Relaxed structures: Ba2TiNbO6

Shear strain was applied to Ba2TiNbO6 between [100] and [001]. The strain is the decrease of the right angle between them, in hundredths of a radian. Only the atoms relaxed in the strained cells.

Ba2TiNbO6 (P4/mmm), relaxed in AM05 (SIESTA):
{"group": "P4/mmm", "cell": {"a": 4.04, "c": 8.068}, "sites": [["Ba", "2g", 0, 0, 0.2597], ["Nb", "1c", 0.5, 0.5, 0], ["O", "2e", 0, 0.5, 0.5], ["O", "2f", 0, 0.5, 0], ["O", "2h", 0.5, 0.5, 0.2508], ["Ti", "1d", 0.5, 0.5, 0.5]]}

Ba2TiNbO6 (P4/mmm), +1.12% shear strain between [100] and [001], relaxed in r2SCAN (VASP):
{"group": "P2/m", "cell": {"a": 4.054, "b": 4.054, "c": 8.098, "beta": 90.64}, "sites": [["Ba", "2m", 0.0004, 0, 0.74], ["Nb", "1e", 0.5, 0.5, 0], ["O", "1b", 0, 0.5, 0], ["O", "1d", 0.5, 0, 0], ["O", "1f", 0, 0.5, 0.5], ["O", "1g", 0.5, 0, 0.5], ["O", "2n", 0.4999, 0.5, 0.2499], ["Ti", "1h", 0.5, 0.5, 0.5]]}

Ba2TiNbO6 (P4/mmm), +1.12% shear strain between [100] and [001], relaxed in PBEsol (Quantum ESPRESSO):
{"group": "P2/m", "cell": {"a": 4.034, "b": 4.034, "c": 8.057, "beta": 90.64}, "sites": [["Ba", "2m", 0.0004, 0, 0.7399], ["Nb", "1e", 0.5, 0.5, 0], ["O", "1b", 0, 0.5, 0], ["O", "1d", 0.5, 0, 0], ["O", "1f", 0, 0.5, 0.5], ["O", "1g", 0.5, 0, 0.5], ["O", "2n", 0.4998, 0.5, 0.2504], ["Ti", "1h", 0.5, 0.5, 0.5]]}

Ba2TiNbO6 (P4/mmm), +1.12% shear strain between [100] and [001], relaxed in AM05 (SIESTA):
{"group": "P2/m", "cell": {"a": 4.041, "b": 4.041, "c": 8.068, "beta": 90.64}, "sites": [["Ba", "2m", 0.0005, 0, 0.7403], ["Nb", "1e", 0.5, 0.5, 0], ["O", "1b", 0, 0.5, 0], ["O", "1d", 0.5, 0, 0], ["O", "1f", 0, 0.5, 0.5], ["O", "1g", 0.5, 0, 0.5], ["O", "2n", 0.4998, 0.5, 0.2507], ["Ti", "1h", 0.5, 0.5, 0.5]]}

Ba2TiNbO6 (P4/mmm), +2.25% shear strain between [100] and [001], relaxed in r2SCAN (VASP):
{"group": "P2/m", "cell": {"a": 4.054, "b": 4.054, "c": 8.098, "beta": 91.29}, "sites": [["Ba", "2m", 0.0008, 0, 0.74], ["Nb", "1e", 0.5, 0.5, 0], ["O", "1b", 0, 0.5, 0], ["O", "1d", 0.5, 0, 0], ["O", "1f", 0, 0.5, 0.5], ["O", "1g", 0.5, 0, 0.5], ["O", "2n", 0.4997, 0.5, 0.2499], ["Ti", "1h", 0.5, 0.5, 0.5]]}

Ba2TiNbO6 (P4/mmm), +2.25% shear strain between [100] and [001], relaxed in PBEsol (Quantum ESPRESSO):
{"group": "P2/m", "cell": {"a": 4.034, "b": 4.034, "c": 8.057, "beta": 91.29}, "sites": [["Ba", "2m", 0.0009, 0, 0.7399], ["Nb", "1e", 0.5, 0.5, 0], ["O", "1b", 0, 0.5, 0], ["O", "1d", 0.5, 0, 0], ["O", "1f", 0, 0.5, 0.5], ["O", "1g", 0.5, 0, 0.5], ["O", "2n", 0.4997, 0.5, 0.2504], ["Ti", "1h", 0.5, 0.5, 0.5]]}

Ba2TiNbO6 (P4/mmm), +2.25% shear strain between [100] and [001], relaxed in AM05 (SIESTA):
{"group": "P2/m", "cell": {"a": 4.041, "b": 4.041, "c": 8.068, "beta": 91.29}, "sites": [["Ba", "2m", 0.0009, 0, 0.7403], ["Nb", "1e", 0.5, 0.5, 0], ["O", "1b", 0, 0.5, 0], ["O", "1d", 0.5, 0, 0], ["O", "1f", 0, 0.5, 0.5], ["O", "1g", 0.5, 0, 0.5], ["O", "2n", 0.4996, 0.5, 0.2507], ["Ti", "1h", 0.5, 0.5, 0.5]]}

Ba2TiNbO6 (P4/mmm), +3.38% shear strain between [100] and [001], relaxed in r2SCAN (VASP):
{"group": "P2/m", "cell": {"a": 4.054, "b": 4.054, "c": 8.099, "beta": 91.94}, "sites": [["Ba", "2m", 0.0012, 0, 0.74], ["Nb", "1e", 0.5, 0.5, 0], ["O", "1b", 0, 0.5, 0], ["O", "1d", 0.5, 0, 0], ["O", "1f", 0, 0.5, 0.5], ["O", "1g", 0.5, 0, 0.5], ["O", "2n", 0.4996, 0.5, 0.2499], ["Ti", "1h", 0.5, 0.5, 0.5]]}

Ba2TiNbO6 (P4/mmm), +3.38% shear strain between [100] and [001], relaxed in PBEsol (Quantum ESPRESSO):
{"group": "P2/m", "cell": {"a": 4.035, "b": 4.034, "c": 8.058, "beta": 91.94}, "sites": [["Ba", "2m", 0.0013, 0, 0.7399], ["Nb", "1e", 0.5, 0.5, 0], ["O", "1b", 0, 0.5, 0], ["O", "1d", 0.5, 0, 0], ["O", "1f", 0, 0.5, 0.5], ["O", "1g", 0.5, 0, 0.5], ["O", "2n", 0.4995, 0.5, 0.2504], ["Ti", "1h", 0.5, 0.5, 0.5]]}

Ba2TiNbO6 (P4/mmm), +3.38% shear strain between [100] and [001], relaxed in AM05 (SIESTA):
{"group": "P2/m", "cell": {"a": 4.041, "b": 4.041, "c": 8.069, "beta": 91.94}, "sites": [["Ba", "2m", 0.0015, 0, 0.7402], ["Nb", "1e", 0.5, 0.5, 0], ["O", "1b", 0, 0.5, 0], ["O", "1d", 0.5, 0, 0], ["O", "1f", 0, 0.5, 0.5], ["O", "1g", 0.5, 0, 0.5], ["O", "2n", 0.4993, 0.5, 0.2508], ["Ti", "1h", 0.5, 0.5, 0.5]]}
